Relaxed structures: SnPbCd2Zn4Te8

Biaxial strain was applied to SnPbCd2Zn4Te8 in the (010) plane. Positive strain is tensile. Indices refer to the conventional cell of the ordered crystal (Pm). The atoms and the rest of the lattice relaxed, so that the only stress is the imposed one.

SnPbCd2Zn4Te8 (Pm), relaxed in r2SCAN (VASP):
{"group": "Pm", "cell": {"a": 8.857, "b": 4.444, "c": 13.44, "beta": 98.38}, "sites": [["Cd", "1a", 0.4938, 0, 0.5056], ["Cd", "1b", 0.7933, 0.5, 0.7616], ["Pb", "1b", 0.2755, 0.5, 0.2736], ["Sn", "1a", 0.0728, 0, 0.0328], ["Te", "1a", 0.1893, 0, 0.4055], ["Te", "1a", 0.2756, 0, 0.837], ["Te", "1a", 0.704, 0, 0.3605], ["Te", "1a", 0.7877, 0, 0.8916], ["Te", "1b", 0.497, 0.5, 0.0806], ["Te", "1b", 0.5107, 0.5, 0.6322], ["Te", "1b", 0.9606, 0.5, 0.1549], ["Te", "1b", 0.9928, 0.5, 0.6147], ["Zn", "1a", 0.5243, 0, 0.9731], ["Zn", "1a", 0.948, 0, 0.504], ["Zn", "1b", 0.2711, 0.5, 0.7296], ["Zn", "1b", 0.7034, 0.5, 0.2427]]}

SnPbCd2Zn4Te8 (Pm), relaxed in PBE (VASP):
{"group": "Pm", "cell": {"a": 8.993, "b": 4.499, "c": 13.516, "beta": 97.92}, "sites": [["Cd", "1a", 0.4925, 0, 0.5048], ["Cd", "1b", 0.7897, 0.5, 0.7594], ["Pb", "1b", 0.2706, 0.5, 0.2698], ["Sn", "1a", 0.0678, 0, 0.0301], ["Te", "1a", 0.1918, 0, 0.4039], ["Te", "1a", 0.2773, 0, 0.8398], ["Te", "1a", 0.7084, 0, 0.363], ["Te", "1a", 0.7851, 0, 0.8894], ["Te", "1b", 0.4989, 0.5, 0.0829], ["Te", "1b", 0.5093, 0.5, 0.6313], ["Te", "1b", 0.9582, 0.5, 0.1528], ["Te", "1b", 0.9963, 0.5, 0.6162], ["Zn", "1a", 0.5257, 0, 0.9746], ["Zn", "1a", 0.952, 0, 0.5049], ["Zn", "1b", 0.2723, 0.5, 0.732], ["Zn", "1b", 0.704, 0.5, 0.245]]}

SnPbCd2Zn4Te8 (Pm), -2.4% biaxial strain in the (010) plane, relaxed in r2SCAN (VASP):
{"group": "Pm", "cell": {"a": 8.645, "b": 4.531, "c": 13.117, "beta": 98.38}, "sites": [["Cd", "1a", 0.493, 0, 0.5102], ["Cd", "1b", 0.7969, 0.5, 0.7682], ["Pb", "1b", 0.2864, 0.5, 0.2787], ["Sn", "1a", 0.0899, 0, 0.038], ["Te", "1a", 0.1861, 0, 0.4045], ["Te", "1a", 0.27, 0, 0.8339], ["Te", "1a", 0.6955, 0, 0.3553], ["Te", "1a", 0.7959, 0, 0.8949], ["Te", "1b", 0.4914, 0.5, 0.0759], ["Te", "1b", 0.5109, 0.5, 0.634], ["Te", "1b", 0.9667, 0.5, 0.1547], ["Te", "1b", 0.9848, 0.5, 0.6104], ["Zn", "1a", 0.5254, 0, 0.9714], ["Zn", "1a", 0.9403, 0, 0.5023], ["Zn", "1b", 0.2629, 0.5, 0.7273], ["Zn", "1b", 0.7038, 0.5, 0.2404]]}

SnPbCd2Zn4Te8 (Pm), -2.4% biaxial strain in the (010) plane, relaxed in PBE (VASP):
{"group": "Pm", "cell": {"a": 8.778, "b": 4.584, "c": 13.192, "beta": 97.92}, "sites": [["Cd", "1a", 0.4905, 0, 0.5089], ["Cd", "1b", 0.7935, 0.5, 0.7665], ["Pb", "1b", 0.282, 0.5, 0.2754], ["Sn", "1a", 0.0864, 0, 0.0365], ["Te", "1a", 0.1874, 0, 0.4031], ["Te", "1a", 0.2716, 0, 0.8361], ["Te", "1a", 0.6995, 0, 0.3576], ["Te", "1a", 0.7947, 0, 0.8934], ["Te", "1b", 0.4922, 0.5, 0.0774], ["Te", "1b", 0.5105, 0.5, 0.6329], ["Te", "1b", 0.9645, 0.5, 0.1531], ["Te", "1b", 0.9887, 0.5, 0.6122], ["Zn", "1a", 0.5264, 0, 0.9719], ["Zn", "1a", 0.9435, 0, 0.5037], ["Zn", "1b", 0.2653, 0.5, 0.7293], ["Zn", "1b", 0.7031, 0.5, 0.2421]]}

SnPbCd2Zn4Te8 (Pm), -1.2% biaxial strain in the (010) plane, relaxed in r2SCAN (VASP):
{"group": "Pm", "cell": {"a": 8.752, "b": 4.486, "c": 13.279, "beta": 98.38}, "sites": [["Cd", "1a", 0.4933, 0, 0.5079], ["Cd", "1b", 0.7946, 0.5, 0.7642], ["Pb", "1b", 0.2805, 0.5, 0.2753], ["Sn", "1a", 0.081, 0, 0.0353], ["Te", "1a", 0.188, 0, 0.4045], ["Te", "1a", 0.273, 0, 0.8362], ["Te", "1a", 0.7, 0, 0.3583], ["Te", "1a", 0.792, 0, 0.8928], ["Te", "1b", 0.4945, 0.5, 0.0783], ["Te", "1b", 0.5099, 0.5, 0.6332], ["Te", "1b", 0.9628, 0.5, 0.1547], ["Te", "1b", 0.9894, 0.5, 0.6125], ["Zn", "1a", 0.5259, 0, 0.9725], ["Zn", "1a", 0.9453, 0, 0.5028], ["Zn", "1b", 0.2667, 0.5, 0.7295], ["Zn", "1b", 0.7031, 0.5, 0.2419]]}

SnPbCd2Zn4Te8 (Pm), -1.2% biaxial strain in the (010) plane, relaxed in PBE (VASP):
{"group": "Pm", "cell": {"a": 8.886, "b": 4.54, "c": 13.355, "beta": 97.92}, "sites": [["Cd", "1a", 0.4917, 0, 0.5067], ["Cd", "1b", 0.7917, 0.5, 0.763], ["Pb", "1b", 0.2759, 0.5, 0.2724], ["Sn", "1a", 0.0773, 0, 0.0334], ["Te", "1a", 0.1896, 0, 0.4037], ["Te", "1a", 0.2744, 0, 0.8379], ["Te", "1a", 0.7042, 0, 0.3604], ["Te", "1a", 0.79, 0, 0.8916], ["Te", "1b", 0.4952, 0.5, 0.08], ["Te", "1b", 0.5102, 0.5, 0.6321], ["Te", "1b", 0.961, 0.5, 0.153], ["Te", "1b", 0.9928, 0.5, 0.6144], ["Zn", "1a", 0.5259, 0, 0.9732], ["Zn", "1a", 0.9479, 0, 0.5044], ["Zn", "1b", 0.2693, 0.5, 0.7305], ["Zn", "1b", 0.703, 0.5, 0.2434]]}

SnPbCd2Zn4Te8 (Pm), +1.2% biaxial strain in the (010) plane, relaxed in r2SCAN (VASP):
{"group": "Pm", "cell": {"a": 8.964, "b": 4.405, "c": 13.601, "beta": 98.38}, "sites": [["Cd", "1a", 0.4951, 0, 0.5037], ["Cd", "1b", 0.7937, 0.5, 0.7592], ["Pb", "1b", 0.2699, 0.5, 0.2719], ["Sn", "1a", 0.0643, 0, 0.0312], ["Te", "1a", 0.1912, 0, 0.4064], ["Te", "1a", 0.2783, 0, 0.8378], ["Te", "1a", 0.7073, 0, 0.3623], ["Te", "1a", 0.7838, 0, 0.8904], ["Te", "1b", 0.4983, 0.5, 0.0823], ["Te", "1b", 0.5125, 0.5, 0.6314], ["Te", "1b", 0.9571, 0.5, 0.1552], ["Te", "1b", 0.9971, 0.5, 0.6164], ["Zn", "1a", 0.5229, 0, 0.9736], ["Zn", "1a", 0.9506, 0, 0.5047], ["Zn", "1b", 0.2769, 0.5, 0.7304], ["Zn", "1b", 0.701, 0.5, 0.2432]]}

SnPbCd2Zn4Te8 (Pm), +1.2% biaxial strain in the (010) plane, relaxed in PBE (VASP):
{"group": "Pm", "cell": {"a": 9.101, "b": 4.46, "c": 13.679, "beta": 97.92}, "sites": [["Cd", "1a", 0.494, 0, 0.5027], ["Cd", "1b", 0.788, 0.5, 0.7565], ["Pb", "1b", 0.2652, 0.5, 0.2675], ["Sn", "1a", 0.0587, 0, 0.0274], ["Te", "1a", 0.1941, 0, 0.4043], ["Te", "1a", 0.2798, 0, 0.8413], ["Te", "1a", 0.7129, 0, 0.3652], ["Te", "1a", 0.7802, 0, 0.8877], ["Te", "1b", 0.5015, 0.5, 0.0853], ["Te", "1b", 0.5091, 0.5, 0.6304], ["Te", "1b", 0.9552, 0.5, 0.1525], ["Te", "1b", 0.9997, 0.5, 0.6183], ["Zn", "1a", 0.5249, 0, 0.9757], ["Zn", "1a", 0.9564, 0, 0.5059], ["Zn", "1b", 0.2763, 0.5, 0.7332], ["Zn", "1b", 0.7042, 0.5, 0.2461]]}

SnPbCd2Zn4Te8 (Pm), +2.4% biaxial strain in the (010) plane, relaxed in r2SCAN (VASP):
{"group": "Pm", "cell": {"a": 9.071, "b": 4.371, "c": 13.762, "beta": 98.38}, "sites": [["Cd", "1a", 0.4969, 0, 0.5024], ["Cd", "1b", 0.7913, 0.5, 0.7561], ["Pb", "1b", 0.2648, 0.5, 0.2691], ["Sn", "1a", 0.0555, 0, 0.0293], ["Te", "1a", 0.1943, 0, 0.4062], ["Te", "1a", 0.2807, 0, 0.8394], ["Te", "1a", 0.7116, 0, 0.3647], ["Te", "1a", 0.7798, 0, 0.8886], ["Te", "1b", 0.5015, 0.5, 0.0843], ["Te", "1b", 0.5113, 0.5, 0.6309], ["Te", "1b", 0.9539, 0.5, 0.1552], ["Te", "1b", 0.9997, 0.5, 0.6178], ["Zn", "1a", 0.5226, 0, 0.9743], ["Zn", "1a", 0.9566, 0, 0.505], ["Zn", "1b", 0.2787, 0.5, 0.7319], ["Zn", "1b", 0.7008, 0.5, 0.2449]]}

SnPbCd2Zn4Te8 (Pm), +2.4% biaxial strain in the (010) plane, relaxed in PBE (VASP):
{"group": "Pm", "cell": {"a": 9.209, "b": 4.425, "c": 13.841, "beta": 97.92}, "sites": [["Cd", "1a", 0.4953, 0, 0.5012], ["Cd", "1b", 0.7867, 0.5, 0.7539], ["Pb", "1b", 0.2605, 0.5, 0.2659], ["Sn", "1a", 0.0507, 0, 0.0254], ["Te", "1a", 0.1961, 0, 0.4047], ["Te", "1a", 0.2824, 0, 0.8426], ["Te", "1a", 0.7161, 0, 0.3668], ["Te", "1a", 0.7763, 0, 0.8863], ["Te", "1b", 0.0021, 0.5, 0.6196], ["Te", "1b", 0.504, 0.5, 0.0873], ["Te", "1b", 0.5092, 0.5, 0.6297], ["Te", "1b", 0.9529, 0.5, 0.1525], ["Zn", "1a", 0.5245, 0, 0.9766], ["Zn", "1a", 0.9592, 0, 0.5064], ["Zn", "1b", 0.2798, 0.5, 0.7343], ["Zn", "1b", 0.7043, 0.5, 0.2468]]}

SnPbCd2Zn4Te8 (Pm), +2.4% biaxial strain in the (010) plane, other dimensions held, relaxed in r2SCAN (VASP):
{"group": "Pm", "cell": {"a": 9.071, "b": 4.445, "c": 13.762, "beta": 98.38}, "sites": [["Cd", "1a", 0.4964, 0, 0.5032], ["Cd", "1b", 0.7891, 0.5, 0.7566], ["Pb", "1b", 0.2658, 0.5, 0.2708], ["Sn", "1a", 0.0545, 0, 0.0283], ["Te", "1a", 0.1939, 0, 0.4058], ["Te", "1a", 0.2814, 0, 0.8386], ["Te", "1a", 0.7121, 0, 0.3643], ["Te", "1a", 0.7783, 0, 0.8875], ["Te", "1b", 0.5032, 0.5, 0.0847], ["Te", "1b", 0.5099, 0.5, 0.6297], ["Te", "1b", 0.9563, 0.5, 0.1542], ["Te", "1b", 0.9984, 0.5, 0.6176], ["Zn", "1a", 0.5218, 0, 0.9756], ["Zn", "1a", 0.9562, 0, 0.5057], ["Zn", "1b", 0.2777, 0.5, 0.7322], ["Zn", "1b", 0.705, 0.5, 0.2452]]}

SnPbCd2Zn4Te8 (Pm), +2.4% biaxial strain in the (010) plane, other dimensions held, relaxed in PBE (VASP):
{"group": "Pm", "cell": {"a": 9.209, "b": 4.499, "c": 13.841, "beta": 97.92}, "sites": [["Cd", "1a", 0.4958, 0, 0.5023], ["Cd", "1b", 0.7852, 0.5, 0.7544], ["Pb", "1b", 0.261, 0.5, 0.267], ["Sn", "1a", 0.0495, 0, 0.025], ["Te", "1a", 0.1967, 0, 0.4043], ["Te", "1a", 0.2825, 0, 0.8418], ["Te", "1a", 0.7168, 0, 0.3667], ["Te", "1a", 0.7751, 0, 0.8852], ["Te", "1b", 0.0013, 0.5, 0.6194], ["Te", "1b", 0.505, 0.5, 0.0872], ["Te", "1b", 0.5081, 0.5, 0.6289], ["Te", "1b", 0.9543, 0.5, 0.1517], ["Zn", "1a", 0.5236, 0, 0.9773], ["Zn", "1a", 0.9603, 0, 0.507], ["Zn", "1b", 0.2787, 0.5, 0.7347], ["Zn", "1b", 0.706, 0.5, 0.2473]]}
